Relaxed structures: ZrSnS3Se

In ZrSnS3Se, one Se atom in 4 was replaced by N or Sb. All runs used one cell of 24 atoms, in which the atoms and the lattice relaxed.

ZrSnS3Se (P3m1), relaxed in r2SCAN+D3(BJ) (VASP):
{"group": "P3m1", "cell": {"a": 3.705, "c": 11.928}, "sites": [["S", "1b", "1/3", "2/3", 0.1291], ["S", "1b", "1/3", "2/3", 0.6166], ["S", "1c", "2/3", "1/3", 0.3775], ["Se", "1c", "2/3", "1/3", 0.8727], ["Sn", "1a", 0, 0, 0.0072], ["Zr", "1a", 0, 0, 0.4968]]}

N substituting for Se in ZrSnS3Se (P3m1), 1 in 4, spin-polarized, relaxed in r2SCAN+D3(BJ) (VASP):
{"group": "P3m1", "cell": {"a": 7.35, "c": 11.904}, "sites": [["N", "1a", 0, 0, 0.9377], ["S", "1a", 0, 0, 0.3743], ["S", "1b", "1/3", "2/3", 0.1212], ["S", "1b", "1/3", "2/3", 0.616], ["S", "3d", 0.3321, 0.166, 0.617], ["S", "3d", 0.336, 0.168, 0.1274], ["S", "3d", 0.5005, 0.001, 0.3751], ["Se", "3d", 0.5022, 0.0043, 0.8668], ["Sn", "1c", "2/3", "1/3", 0.0061], ["Sn", "3d", 0.163, 0.326, 0.0015], ["Zr", "1c", "2/3", "1/3", 0.4966], ["Zr", "3d", 0.1667, 0.3334, 0.495]]}

N substituting for Se in ZrSnS3Se (P3m1), 1 in 4, spin-polarized, relaxed in PBE+D3(BJ) (VASP):
{"group": "P3m1", "cell": {"a": 7.323, "c": 11.637}, "sites": [["N", "1a", 0, 0, 0.9352], ["S", "1a", 0, 0, 0.3703], ["S", "1b", "1/3", "2/3", 0.125], ["S", "1b", "1/3", "2/3", 0.6193], ["S", "3d", 0.3321, 0.166, 0.6204], ["S", "3d", 0.3361, 0.168, 0.1332], ["S", "3d", 0.5005, 0.0011, 0.3711], ["Se", "3d", 0.503, 0.0059, 0.8617], ["Sn", "1c", "2/3", "1/3", 0.0086], ["Sn", "3d", 0.1624, 0.3249, 0.0008], ["Zr", "1c", "2/3", "1/3", 0.4962], ["Zr", "3d", 0.1666, 0.3332, 0.4947]]}

Sb substituting for Se in ZrSnS3Se (P3m1), 1 in 4, relaxed in r2SCAN+D3(BJ) (VASP):
{"group": "P3m1", "cell": {"a": 7.39, "c": 12.155}, "sites": [["S", "1a", 0, 0, 0.3766], ["S", "1b", "1/3", "2/3", 0.1301], ["S", "1b", "1/3", "2/3", 0.6124], ["S", "3d", 0.3325, 0.1663, 0.6125], ["S", "3d", 0.3409, 0.1705, 0.1346], ["S", "3d", 0.5004, 0.0007, 0.3769], ["Sb", "1a", 0, 0, 0.8513], ["Se", "3d", 0.0007, 0.5004, 0.876], ["Sn", "1c", "2/3", "1/3", 0.0084], ["Sn", "3d", 0.1648, 0.3296, 0.0148], ["Zr", "1c", "2/3", "1/3", 0.4954], ["Zr", "3d", 0.1669, 0.3339, 0.4937]]}

Sb substituting for Se in ZrSnS3Se (P3m1), 1 in 4, relaxed in PBE+D3(BJ) (VASP):
{"group": "P3m1", "cell": {"a": 7.329, "c": 11.905}, "sites": [["S", "1a", 0, 0, 0.3721], ["S", "1b", "1/3", "2/3", 0.1365], ["S", "1b", "1/3", "2/3", 0.6165], ["S", "3d", 0.3308, 0.1654, 0.6176], ["S", "3d", 0.3433, 0.1716, 0.1395], ["S", "3d", 0.5012, 0.0024, 0.3733], ["Sb", "1a", 0, 0, 0.843], ["Se", "3d", 0.0031, 0.5015, 0.8693], ["Sn", "1c", "2/3", "1/3", 0.0056], ["Sn", "3d", 0.1647, 0.3295, 0.0167], ["Zr", "1c", "2/3", "1/3", 0.4974], ["Zr", "3d", 0.1671, 0.3341, 0.4933]]}
